Relaxed structures: TiGe2

The outermost plane of Ge on both faces of a (010) film of TiGe2 was replaced by Al or Si. The film has 15 atoms in its cell. They relaxed, at the in-plane lattice that an earlier step gave it.

A (010) film of TiGe2, about 11 Å thick, relaxed in PBEsol (Quantum ESPRESSO):
15
Lattice="5.0295 0 0 -2.4875 4.3399 0 0 0 22.903" pbc="T T F"
Ge 0 0 6.59
Ti 2.515 0 7.313
Ge -1.244 2.17 7.73
Ge 1.271 2.17 8.457
Ti 0 0 9.361
Ge 2.515 0 10.027
Ge -1.244 2.17 10.72
Ti 1.271 2.17 11.451
Ge 0 0 12.183
Ge 2.515 0 12.876
Ti -1.244 2.17 13.542
Ge 1.271 2.17 14.446
Ge 0 0 15.173
Ti 2.515 0 15.59
Ge -1.244 2.17 16.313

A (010) film of TiGe2, about 11 Å thick, with Al for the outermost Ge, relaxed in PBEsol (Quantum ESPRESSO):
15
Lattice="5.0295 0 0 -2.4875 4.3399 0 0 0 22.7415" pbc="T T F"
Al 0 0 6.482
Ti 2.515 0 7.287
Ge -1.244 2.17 7.582
Ge 1.271 2.17 8.21
Ti 0 0 9.292
Ge 2.515 0 9.964
Ge -1.244 2.17 10.612
Ti 1.271 2.17 11.371
Ge 0 0 12.13
Ge 2.515 0 12.778
Ti -1.244 2.17 13.45
Ge 1.271 2.17 14.532
Ge 0 0 15.159
Ti 2.515 0 15.455
Al -1.244 2.17 16.26

A (010) film of TiGe2, about 11 Å thick, with Si for the outermost Ge, relaxed in PBEsol (Quantum ESPRESSO):
15
Lattice="5.0295 0 0 -2.4875 4.3399 0 0 0 22.7415" pbc="T T F"
Si 0 0 6.647
Ti 2.515 0 7.227
Ge -1.244 2.17 7.591
Ge 1.271 2.17 8.347
Ti 0 0 9.303
Ge 2.515 0 9.941
Ge -1.244 2.17 10.628
Ti 1.271 2.17 11.371
Ge 0 0 12.113
Ge 2.515 0 12.8
Ti -1.244 2.17 13.438
Ge 1.271 2.17 14.395
Ge 0 0 15.151
Ti 2.515 0 15.515
Si -1.244 2.17 16.095
